Relaxed structures: LiAg

Films of LiAg with (10-10) faces were cut to different thicknesses. Each has the bulk's composition, and bare surfaces. The in-plane lattice was held at the bulk's, and all atoms relaxed.

LiAg (P63/mmc), relaxed in PBE (Quantum ESPRESSO):
{"group": "P6_3/mmc", "cell": {"a": 2.935, "c": 8.898}, "sites": [["Ag", "2a", 0, 0, 0], ["Li", "2c", "1/3", "2/3", 0.25]]}

The (10-10) surface of LiAg (P63/mmc), 5.1 Å film, relaxed in PBE (Quantum ESPRESSO):
8
Lattice="2.9351 0 0 0 8.8983 0 0 0 17.2394" pbc="T T F"
Li 0 2.225 6.387
Ag 1.468 0.211 7.424
Ag 1.468 4.238 7.424
Li 0 6.674 7.879
Li 1.468 2.225 9.36
Ag 0 4.66 9.816
Ag 0 8.687 9.816
Li 1.468 6.674 10.852

The (10-10) surface of LiAg (P63/mmc), 7.6 Å film, relaxed in PBE (Quantum ESPRESSO):
12
Lattice="2.9351 0 0 0 8.8983 0 0 0 19.783" pbc="T T F"
Li 0 2.225 6.336
Ag 1.468 0.142 7.413
Ag 1.468 4.307 7.413
Li 0 6.674 7.948
Li 1.468 2.225 9.071
Ag 0 0 9.892
Ag 0 4.449 9.892
Li 1.468 6.674 10.712
Li 0 2.225 11.835
Ag 1.468 4.591 12.37
Ag 1.468 8.756 12.37
Li 0 6.674 13.447

The (10-10) surface of LiAg (P63/mmc), 10.2 Å film, relaxed in PBE (Quantum ESPRESSO):
16
Lattice="2.9351 0 0 0 8.8983 0 0 0 22.3267" pbc="T T F"
Li 0 2.225 6.251
Ag 1.468 0.141 7.392
Ag 1.468 4.309 7.392
Li 0 6.674 7.949
Li 1.468 2.225 8.985
Ag 0 4.473 9.899
Ag 0 8.874 9.899
Li 1.468 6.674 10.719
Li 0 2.225 11.607
Ag 1.468 0.024 12.427
Ag 1.468 4.425 12.427
Li 0 6.674 13.342
Li 1.468 2.225 14.378
Ag 0 4.59 14.935
Ag 0 8.758 14.935
Li 1.468 6.674 16.076

The (10-10) surface of LiAg (P63/mmc), 12.7 Å film, relaxed in PBE (Quantum ESPRESSO):
20
Lattice="2.9351 0 0 0 8.8983 0 0 0 24.8703" pbc="T T F"
Li 0 2.225 6.291
Ag 1.468 0.135 7.416
Ag 1.468 4.315 7.416
Li 0 6.674 7.921
Li 1.468 2.225 8.98
Ag 0 4.479 9.909
Ag 0 8.869 9.909
Li 1.468 6.674 10.676
Li 0 2.225 11.564
Ag 1.468 0 12.435
Ag 1.468 4.449 12.435
Li 0 6.674 13.307
Li 1.468 2.225 14.194
Ag 0 0.03 14.962
Ag 0 4.42 14.962
Li 1.468 6.674 15.89
Li 0 2.225 16.949
Ag 1.468 4.584 17.454
Ag 1.468 8.764 17.454
Li 0 6.674 18.579
